Computed properties of CrAg5 (Cmmm)

This crystal was derived from CrPt5 (Cmmm) by replacing Pt by Ag.

Method
Structure relaxed by PBEsol in the program VASP. Also run on that structure: r2SCAN (VASP). Relaxed separately: the machine-learned potential MACE-MPA-0.

Computing times, on virtual CPUs of a shared Intel Xeon server
Method | k-points | One run
PBEsol (VASP) | 10×10×10 | not given
r2SCAN (VASP) | 10×10×10 | not given
MS-PBEl (VASP) | 10×10×10 | not given
MACE-MPA-0 | n/a | under 1 s on 1 CPU
PBEsol+DMFT (w2dynamics) | 8×10×10 | 11 min on 8 CPUs
One run is the wall time to compute the 6-atom cell from scratch, at fixed geometry with those k-points, plus any analysis of its bands, orbitals and charges, which differs between methods. DMFT's k-points and times are for primitive cells, which can have fewer atoms, and one run covers its bands and all the iterations of its loop.

The density of states is a broadened average over interpolated bands, and can be 20% or more from the value at the Fermi level itself. Bulk CrAg5 was computed with parallel spins. At its relaxed geometry under PBEsol, one antiparallel start ends about 40 meV per magnetic atom higher, and no other order was tried.

Properties
Formation energy (eV/atom): PBEsol gives 0.210, MACE-MPA-0 gives 0.174
Spin moment per atom (μB): PBEsol gives 0.72, r2SCAN gives 0.74
Volume per atom (Å³): PBEsol gives 16.47, MACE-MPA-0 gives 17.83
Bulk modulus (GPa): MACE-MPA-0 gives 89
Density of states at E_F (states/eV per atom): PBEsol gives 0.36, r2SCAN gives 0.29

It has no band gap in PBEsol, and the states at the Fermi level are mainly Cr d, Ag d and Ag p. Dynamical mean-field theory (PBEsol+DMFT in w2dynamics; U = 4.5 eV and J = 0.7 eV on Cr d) describes the paramagnet at 600 K. Such results depend on U and J. The paramagnet is a metal whose carriers scatter off the localised d electrons of Cr, so no mass enhancement is given. It has unscreened d moments of up to 4.6 μB.

Stability
At 0 K, MACE-MPA-0 finds no imaginary vibration in a supercell of 48 atoms. In PBEsol it is unstable against its elements.

Structure
The crystal is orthorhombic (Cmmm). Its primitive cell in POSCAR format:
CrAg5
1.0
2.027 -6.0487 0
2.027 6.0487 0
0 0 4.0304
Cr Ag
1 5
Direct
0 0 0
0.5 0.5 0.5
0.6653 0.3347 0
0.3347 0.6653 0
0.8344 0.1656 0.5
0.1656 0.8344 0.5